Relaxed structures: TiTaB2

In TiTaB2, every Ta atom was replaced by Zr, Hf or W. Each began in the structure of TiTaB2, and the atoms and the lattice relaxed within its symmetry.

TiTaB2 (Amm2), relaxed in PBEsol (our DFT code):
{"group": "Amm2", "cell": {"a": 3.076, "b": 3.259, "c": 8.55}, "sites": [["B", "2a", 0, 0, 0.2974], ["B", "2b", 0.5, 0, 0.4157], ["Ta", "2b", 0.5, 0, 0.7093], ["Ti", "2a", 0, 0, 0.9999]]}

TiTaB2 (Amm2), relaxed in vdW-DF-cx (VASP):
{"group": "Amm2", "cell": {"a": 3.086, "b": 3.27, "c": 8.572}, "sites": [["B", "2a", 0, 0, 0.297], ["B", "2b", 0.5, 0, 0.4162], ["Ta", "2b", 0.5, 0, 0.7088], ["Ti", "2a", 0, 0, 0.0003]]}

TiTaB2 (Amm2), relaxed in OFR2 (VASP):
{"group": "Amm2", "cell": {"a": 3.089, "b": 3.269, "c": 8.576}, "sites": [["B", "2a", 0, 0, 0.2966], ["B", "2b", 0.5, 0, 0.4162], ["Ta", "2b", 0.5, 0, 0.7092], ["Ti", "2a", 0, 0, 0.0003]]}

TiTaB2 (Amm2), relaxed in r2SCAN+rVV10 (our DFT code):
{"group": "Amm2", "cell": {"a": 3.082, "b": 3.27, "c": 8.586}, "sites": [["B", "2a", 0, 0, 0.2975], ["B", "2b", 0.5, 0, 0.4153], ["Ta", "2b", 0.5, 0, 0.7092], ["Ti", "2a", 0, 0, 0.0003]]}

TiTaB2 (Amm2), relaxed in HSE06 (our DFT code):
{"group": "Amm2", "cell": {"a": 3.077, "b": 3.264, "c": 8.592}, "sites": [["B", "2a", 0, 0, 0.2982], ["B", "2b", 0.5, 0, 0.4152], ["Ta", "2b", 0.5, 0, 0.7088], ["Ti", "2a", 0, 0, 0.0001]]}

TiTaB2 (Amm2), relaxed in rev-vdW-DF2 (CP2K):
{"group": "Amm2", "cell": {"a": 3.086, "b": 3.274, "c": 8.592}, "sites": [["B", "2a", 0, 0, 0.2974], ["B", "2b", 0.5, 0, 0.4155], ["Ta", "2b", 0.5, 0, 0.7091], ["Ti", "2a", 0, 0, 0.0003]]}

TiZrB2 (Amm2), relaxed in r2SCAN (our DFT code):
{"group": "Amm2", "cell": {"a": 3.15, "b": 3.421, "c": 9.014}, "sites": [["B", "2a", 0, 0, 0.3086], ["B", "2b", 0.5, 0, 0.4146], ["Ti", "2a", 0, 0, 0.9915], ["Zr", "2b", 0.5, 0, 0.7076]]}

TiZrB2 (Amm2), relaxed in PBEsol (our DFT code):
{"group": "Amm2", "cell": {"a": 3.128, "b": 3.387, "c": 8.948}, "sites": [["B", "2a", 0, 0, 0.3084], ["B", "2b", 0.5, 0, 0.4147], ["Ti", "2a", 0, 0, 0.9917], ["Zr", "2b", 0.5, 0, 0.7075]]}

TiZrB2 (Amm2), relaxed in vdW-DF-cx (VASP):
{"group": "Amm2", "cell": {"a": 3.141, "b": 3.402, "c": 8.953}, "sites": [["B", "2a", 0, 0, 0.3074], ["B", "2b", 0.5, 0, 0.4153], ["Ti", "2a", 0, 0, 0.9924], ["Zr", "2b", 0.5, 0, 0.7071]]}

TiZrB2 (Amm2), relaxed in OFR2 (VASP):
{"group": "Amm2", "cell": {"a": 3.15, "b": 3.409, "c": 8.97}, "sites": [["B", "2a", 0, 0, 0.307], ["B", "2b", 0.5, 0, 0.4157], ["Ti", "2a", 0, 0, 0.992], ["Zr", "2b", 0.5, 0, 0.7075]]}

TiZrB2 (Amm2), relaxed in r2SCAN+rVV10 (our DFT code):
{"group": "Amm2", "cell": {"a": 3.146, "b": 3.415, "c": 8.992}, "sites": [["B", "2a", 0, 0, 0.3083], ["B", "2b", 0.5, 0, 0.4148], ["Ti", "2a", 0, 0, 0.9918], ["Zr", "2b", 0.5, 0, 0.7074]]}

TiZrB2 (Amm2), relaxed in HSE06 (our DFT code):
{"group": "Amm2", "cell": {"a": 3.146, "b": 3.401, "c": 8.964}, "sites": [["B", "2a", 0, 0, 0.3078], ["B", "2b", 0.5, 0, 0.4157], ["Ti", "2a", 0, 0, 0.9914], ["Zr", "2b", 0.5, 0, 0.7074]]}

TiZrB2 (Amm2), relaxed in rev-vdW-DF2 (CP2K):
{"group": "Amm2", "cell": {"a": 3.141, "b": 3.407, "c": 8.996}, "sites": [["B", "2a", 0, 0, 0.3086], ["B", "2b", 0.5, 0, 0.4147], ["Ti", "2a", 0, 0, 0.992], ["Zr", "2b", 0.5, 0, 0.707]]}

TiHfB2 (Amm2), relaxed in PBEsol (our DFT code):
{"group": "Amm2", "cell": {"a": 3.121, "b": 3.37, "c": 8.8}, "sites": [["B", "2a", 0, 0, 0.3043], ["B", "2b", 0.5, 0, 0.4159], ["Hf", "2b", 0.5, 0, 0.7081], ["Ti", "2a", 0, 0, 0.994]]}

TiHfB2 (Amm2), relaxed in vdW-DF-cx (VASP):
{"group": "Amm2", "cell": {"a": 3.131, "b": 3.384, "c": 8.813}, "sites": [["B", "2a", 0, 0, 0.3035], ["B", "2b", 0.5, 0, 0.4165], ["Hf", "2b", 0.5, 0, 0.7078], ["Ti", "2a", 0, 0, 0.9944]]}

TiHfB2 (Amm2), relaxed in OFR2 (VASP):
{"group": "Amm2", "cell": {"a": 3.135, "b": 3.385, "c": 8.816}, "sites": [["B", "2a", 0, 0, 0.3028], ["B", "2b", 0.5, 0, 0.4168], ["Hf", "2b", 0.5, 0, 0.7083], ["Ti", "2a", 0, 0, 0.9944]]}

TiHfB2 (Amm2), relaxed in r2SCAN+rVV10 (our DFT code):
{"group": "Amm2", "cell": {"a": 3.132, "b": 3.389, "c": 8.832}, "sites": [["B", "2a", 0, 0, 0.3039], ["B", "2b", 0.5, 0, 0.4159], ["Hf", "2b", 0.5, 0, 0.7082], ["Ti", "2a", 0, 0, 0.9943]]}

TiHfB2 (Amm2), relaxed in HSE06 (our DFT code):
{"group": "Amm2", "cell": {"a": 3.134, "b": 3.383, "c": 8.85}, "sites": [["B", "2a", 0, 0, 0.3048], ["B", "2b", 0.5, 0, 0.4165], ["Hf", "2b", 0.5, 0, 0.7078], ["Ti", "2a", 0, 0, 0.9932]]}

TiHfB2 (Amm2), relaxed in rev-vdW-DF2 (CP2K):
{"group": "Amm2", "cell": {"a": 3.134, "b": 3.386, "c": 8.847}, "sites": [["B", "2a", 0, 0, 0.3043], ["B", "2b", 0.5, 0, 0.4161], ["Hf", "2b", 0.5, 0, 0.7079], ["Ti", "2a", 0, 0, 0.9939]]}

TiWB2 (Amm2), relaxed in vdW-DF-cx (VASP):
{"group": "Amm2", "cell": {"a": 3.067, "b": 3.168, "c": 8.39}, "sites": [["B", "2a", 0, 0, 0.2948], ["B", "2b", 0.5, 0, 0.4171], ["Ti", "2a", 0, 0, 0.0023], ["W", "2b", 0.5, 0, 0.7082]]}

TiWB2 (Amm2), relaxed in OFR2 (VASP):
{"group": "Amm2", "cell": {"a": 3.071, "b": 3.166, "c": 8.392}, "sites": [["B", "2a", 0, 0, 0.2944], ["B", "2b", 0.5, 0, 0.4171], ["Ti", "2a", 0, 0, 0.0021], ["W", "2b", 0.5, 0, 0.7087]]}

TiWB2 (Amm2), relaxed in r2SCAN+rVV10 (our DFT code):
{"group": "Amm2", "cell": {"a": 3.066, "b": 3.166, "c": 8.394}, "sites": [["B", "2a", 0, 0, 0.295], ["B", "2b", 0.5, 0, 0.4163], ["Ti", "2a", 0, 0, 0.0021], ["W", "2b", 0.5, 0, 0.7089]]}

TiWB2 (Amm2), relaxed in HSE06 (our DFT code):
{"group": "Amm2", "cell": {"a": 3.068, "b": 3.158, "c": 8.372}, "sites": [["B", "2a", 0, 0, 0.2948], ["B", "2b", 0.5, 0, 0.4164], ["Ti", "2a", 0, 0, 0.0021], ["W", "2b", 0.5, 0, 0.709]]}

TiWB2 (Amm2), relaxed in rev-vdW-DF2 (CP2K):
{"group": "Amm2", "cell": {"a": 3.069, "b": 3.174, "c": 8.407}, "sites": [["B", "2a", 0, 0, 0.295], ["B", "2b", 0.5, 0, 0.4166], ["Ti", "2a", 0, 0, 0.0021], ["W", "2b", 0.5, 0, 0.7086]]}

TiZrB2 (Amm2), held on the lattice of TiTaB2, relaxed in r2SCAN (our DFT code):
{"group": "Amm2", "cell": {"a": 3.086, "b": 3.276, "c": 8.602}, "sites": [["B", "2a", 0, 0, 0.306], ["B", "2b", 0.5, 0, 0.416], ["Ti", "2a", 0, 0, 0.9943], ["Zr", "2b", 0.5, 0, 0.706]]}

TiZrB2 (Amm2), held on the lattice of TiTaB2, relaxed in PBEsol (our DFT code):
{"group": "Amm2", "cell": {"a": 3.076, "b": 3.259, "c": 8.55}, "sites": [["B", "2a", 0, 0, 0.3057], ["B", "2b", 0.5, 0, 0.416], ["Ti", "2a", 0, 0, 0.9947], ["Zr", "2b", 0.5, 0, 0.7059]]}

TiZrB2 (Amm2), held on the lattice of TiTaB2, relaxed in vdW-DF-cx (VASP):
{"group": "Amm2", "cell": {"a": 3.086, "b": 3.27, "c": 8.573}, "sites": [["B", "2a", 0, 0, 0.3051], ["B", "2b", 0.5, 0, 0.4164], ["Ti", "2a", 0, 0, 0.9951], ["Zr", "2b", 0.5, 0, 0.7057]]}

TiZrB2 (Amm2), held on the lattice of TiTaB2, relaxed in OFR2 (VASP):
{"group": "Amm2", "cell": {"a": 3.088, "b": 3.269, "c": 8.576}, "sites": [["B", "2a", 0, 0, 0.3047], ["B", "2b", 0.5, 0, 0.4169], ["Ti", "2a", 0, 0, 0.9946], ["Zr", "2b", 0.5, 0, 0.7061]]}

TiZrB2 (Amm2), held on the lattice of TiTaB2, relaxed in r2SCAN+rVV10 (our DFT code):
{"group": "Amm2", "cell": {"a": 3.082, "b": 3.27, "c": 8.586}, "sites": [["B", "2a", 0, 0, 0.3058], ["B", "2b", 0.5, 0, 0.4161], ["Ti", "2a", 0, 0, 0.9945], ["Zr", "2b", 0.5, 0, 0.7058]]}

TiZrB2 (Amm2), held on the lattice of TiTaB2, relaxed in HSE06 (our DFT code):
{"group": "Amm2", "cell": {"a": 3.077, "b": 3.264, "c": 8.592}, "sites": [["B", "2a", 0, 0, 0.3056], ["B", "2b", 0.5, 0, 0.4168], ["Ti", "2a", 0, 0, 0.9938], ["Zr", "2b", 0.5, 0, 0.7061]]}

TiZrB2 (Amm2), held on the lattice of TiTaB2, relaxed in rev-vdW-DF2 (CP2K):
{"group": "Amm2", "cell": {"a": 3.086, "b": 3.274, "c": 8.592}, "sites": [["B", "2a", 0, 0, 0.3058], ["B", "2b", 0.5, 0, 0.416], ["Ti", "2a", 0, 0, 0.9949], ["Zr", "2b", 0.5, 0, 0.7056]]}
